Monoclinic IrAgAuZn6 from first principles

IrAgAuZn6 was derived from IrAu2Zn6 (C2/m) by replacing 50% of the Au by Ag in an ordered pattern.

Structure relaxed by r2SCAN in the program VASP. Relaxed separately: the machine-learned potential SevenNet-l3i5.

Computing times, on virtual CPUs of a shared Intel Xeon server
Method | k-points | One run
r2SCAN (VASP) | 10×10×5 | not given
r2SCAN (GPAW) | 10×10×5 | 18 min on 8 CPUs
SevenNet-l3i5 | n/a | under 1 s on 1 CPU
One run is the wall time to compute the 9-atom cell from scratch, at fixed geometry with those k-points, plus any analysis of its bands, orbitals and charges, which differs between methods.

The density of states is a broadened average over interpolated bands, and can be 20% or more from the value at the Fermi level itself. The k-mesh alone can make changes of about 3% in the density of states, so its trend here is hardly resolved.

Monoclinic, Cm (No. 8), with a = 8.980 Å, b = 3.882 Å, c = 8.156 Å, β = 113.0°
Zn 2a (0.996, 0, 0.326), 2a (0.003, 0, 0.673), 2a (0.671, 0, 0.903), 2a (0.330, 0, 0.099), 2a (0.652, 0, 0.214), 2a (0.348, 0, 0.785)
Ir 2a (0.998, 0, 0.998)
Ag 2a (0.673, 0, 0.571)
Au 2a (0.329, 0, 0.430)

Property | Method and value
Formation energy (eV/atom) | r2SCAN gives −0.192, SevenNet-l3i5 gives −0.187
Volume per atom (Å³) | r2SCAN gives 14.54, SevenNet-l3i5 gives 15.16
Bulk modulus (GPa) | SevenNet-l3i5 gives 116
Density of states within 0.4 eV of E_F (states/eV per atom) | r2SCAN gives 0.25

It has no band gap in r2SCAN.

At 0 K, SevenNet-l3i5 finds no imaginary vibration in a supercell of 72 atoms. Its r2SCAN energy of mixing from IrAu2Zn6 and IrAg2Zn6 in the C2/m structure is −6 meV/atom.